LuV4Fe4Al4 (I4/mmm)

The starting structure is that of LuMn4Al8 (I4/mmm), with Mn replaced by Fe, and the Al on one of its sites replaced by V.

Method
VASP relaxed the atoms and the lattice in PBE, with PBE PAW potentials (Al, V_pv, Fe_pv, Lu_3), a 520 eV cutoff, Gaussian smearing of 0.1 eV and 6×6×6 k-points along the computed cell's own vectors. The spins are collinear and spin–orbit coupling is left out, so no moment has an orbital part. An atom's moment is the part within a sphere round it, so the atoms' moments needn't add up to the cell's. In a test, such moments on V to Ni lay typically 0.2 to 0.4 μB from measured ordered moments. In a test, a search of spin orders like the one below ended with antiparallel spins for three in four known antiferromagnets, and with parallel ones for seven in eight ferromagnets.

Computing times, on virtual CPUs of a shared server
Method | k-points | Work | Runs | Total CPU time
PBE (VASP) | 6×6×6 | 1 cell of 13 atoms, relaxed | 6 | 7.8 h
A total includes any relaxation, mostly from another method's geometry, and further runs for band edges, spin states, other properties or references, whose cells and meshes can differ.

The PBE formation energy is against the pure elements, each relaxed by the same method, and has no fitted corrections. In a test on known compounds, such values lay typically 0.05 eV per atom from measured enthalpies, and over 0.18 in one case of ten. It doesn't show whether the crystal is stable against other compounds.

Structure
The crystal is tetragonal (I4/mmm). Its 13-atom cell in POSCAR format:
LuV4Fe4Al4
1.0
-4.3171 4.3171 2.4468
4.3171 -4.3171 2.4468
4.3171 4.3171 -2.4468
Al V Fe Lu
4 4 4 1
Direct
0.2762 0.5 0.7762
0.7238 0.5 0.2238
0.5 0.7238 0.2238
0.5 0.2762 0.7762
0.3597 0 0.3597
0.6403 0 0.6403
0 0.6403 0.6403
0 0.3597 0.3597
0 0 0.5
0.5 0.5 0.5
0 0.5 0
0.5 0 0
0 0 0

Spin moments in μB, in the same order of atoms:
PBE: −0.02 −0.02 −0.02 −0.02 −0.13 −0.13 −0.13 −0.13 1.48 1.48 1.48 1.48 −0.08

Results
Property | Method and value
Net spin moment of the 13-atom cell | PBE gives 5.07 μB
Formation energy | PBE gives −0.282 eV/atom
Volume | PBE gives 14.03 Å³ per atom

In PBE the state given has parallel spins, and no gap or one of under 0.1 eV. Its spins started with sizes of 2.5 μB on V and 3 μB on Fe. The crystal was first relaxed from a start with parallel spins, and two other patterns of signs were then tried at that geometry. The first state is the one given. The nearest other had antiparallel spins that cancel, and lay 7 meV per atom of Fe above it. So small a difference leaves the true order open. The relaxation kept the symmetry of the atoms and their starting spins. Any distortions of under 0.02 Å were then averaged out.